Relaxed structures: Hf2ZrSe6

In Hf2ZrSe6, one Se atom in 24 (site 2 of 3) was replaced by S, Cl or I. All runs used one cell of 36 atoms, in which the atoms and the lattice relaxed.

Hf2ZrSe6 (P-3m1), relaxed in PBE+D3(BJ) (GPAW):
{"group": "P-3m1", "cell": {"a": 3.732, "c": 18.165}, "sites": [["Hf", "2c", 0, 0, 0.167], ["Se", "2d", "1/3", "2/3", 0.2541], ["Se", "2d", "1/3", "2/3", 0.5878], ["Se", "2d", "1/3", "2/3", 0.9199], ["Zr", "1b", 0, 0, 0.5]]}

S substituting for Se (site 2 of 3) in Hf2ZrSe6 (P-3m1), 1 in 24, relaxed in PBE+D3(BJ) (GPAW):
{"group": "P3m1", "cell": {"a": 7.454, "c": 18.14}, "sites": [["Hf", "1b", "1/3", "2/3", 0.168], ["Hf", "1b", "1/3", "2/3", 0.8327], ["Hf", "3d", 0.3332, 0.1666, 0.1673], ["Hf", "3d", 0.3334, 0.1667, 0.8328], ["S", "1a", 0, 0, 0.4213], ["Se", "1a", 0, 0, 0.08], ["Se", "1a", 0, 0, 0.7455], ["Se", "1c", "2/3", "1/3", 0.2543], ["Se", "1c", "2/3", "1/3", 0.5865], ["Se", "1c", "2/3", "1/3", 0.92], ["Se", "3d", 0.0006, 0.5003, 0.0804], ["Se", "3d", 0.1662, 0.3324, 0.2549], ["Se", "3d", 0.1667, 0.3334, 0.92], ["Se", "3d", 0.1671, 0.3342, 0.5873], ["Se", "3d", 0.5001, 0.0001, 0.7455], ["Se", "3d", 0.5001, 0.0003, 0.411], ["Zr", "1b", "1/3", "2/3", 0.4995], ["Zr", "3d", 0.3308, 0.1654, 0.4984]]}

Cl substituting for Se (site 2 of 3) in Hf2ZrSe6 (P-3m1), 1 in 24, spin-polarized, relaxed in PBE+D3(BJ) (GPAW):
{"group": "P3m1", "cell": {"a": 7.435, "c": 18.217}, "sites": [["Cl", "1a", 0, 0, 0.4171], ["Hf", "1b", "1/3", "2/3", 0.1666], ["Hf", "1b", "1/3", "2/3", 0.8328], ["Hf", "3d", 0.3332, 0.1666, 0.8328], ["Hf", "3d", 0.3333, 0.1667, 0.1665], ["Se", "1a", 0, 0, 0.0793], ["Se", "1a", 0, 0, 0.7458], ["Se", "1c", "2/3", "1/3", 0.2535], ["Se", "1c", "2/3", "1/3", 0.5899], ["Se", "1c", "2/3", "1/3", 0.9199], ["Se", "3d", 0, 0.5, 0.7457], ["Se", "3d", 0.0003, 0.5002, 0.0795], ["Se", "3d", 0.1653, 0.3306, 0.5876], ["Se", "3d", 0.1666, 0.3332, 0.2538], ["Se", "3d", 0.1667, 0.3335, 0.9199], ["Se", "3d", 0.501, 0.002, 0.4114], ["Zr", "1b", "1/3", "2/3", 0.5002], ["Zr", "3d", 0.341, 0.1705, 0.5011]]}

I substituting for Se (site 2 of 3) in Hf2ZrSe6 (P-3m1), 1 in 24, spin-polarized, relaxed in PBE+D3(BJ) (GPAW):
{"group": "P3m1", "cell": {"a": 7.459, "c": 18.389}, "sites": [["Hf", "1b", "1/3", "2/3", 0.1616], ["Hf", "1b", "1/3", "2/3", 0.8336], ["Hf", "3d", 0.3331, 0.1666, 0.8333], ["Hf", "3d", 0.3336, 0.1668, 0.1641], ["I", "1a", 0, 0, 0.4009], ["Se", "1a", 0, 0, 0.0783], ["Se", "1a", 0, 0, 0.7473], ["Se", "1c", "2/3", "1/3", 0.2507], ["Se", "1c", "2/3", "1/3", 0.5949], ["Se", "1c", "2/3", "1/3", 0.9192], ["Se", "3d", 0.0004, 0.5002, 0.7473], ["Se", "3d", 0.1656, 0.3311, 0.5901], ["Se", "3d", 0.1666, 0.3332, 0.9194], ["Se", "3d", 0.1684, 0.3367, 0.2494], ["Se", "3d", 0.5009, 0.0018, 0.0774], ["Se", "3d", 0.5012, 0.0023, 0.4163], ["Zr", "1b", "1/3", "2/3", 0.5033], ["Zr", "3d", 0.3445, 0.1723, 0.5062]]}
